Relaxed structures: Fe3Sn

The outermost plane of Sn on both faces of a (0001) film of Fe3Sn was replaced by Si, Ga or Re. The film has 16 atoms in its cell. They relaxed, at the in-plane lattice that an earlier step gave it.

A (0001) film of Fe3Sn, about 8 Å thick, with Re for the outermost Sn, spin-polarized, relaxed in PBEsol (doubtful):
16
Lattice="5.352 0 0 -2.676 4.635 0 0 0 19.9642" pbc="T T F"
Fe 1.298 0.75 6.904
Fe 4.054 0.75 6.904
Fe 2.676 3.136 6.904
Re 0 3.09 7.042
Fe 0 1.438 8.828
Fe -1.43 3.916 8.828
Fe 1.43 3.916 8.828
Sn 2.676 1.545 9.047
Sn 0 3.09 10.917
Fe 1.246 0.719 11.136
Fe 4.106 0.719 11.136
Fe 2.676 3.196 11.136
Re 2.676 1.545 12.922
Fe 0 1.499 13.06
Fe -1.378 3.885 13.06
Fe 1.378 3.885 13.06
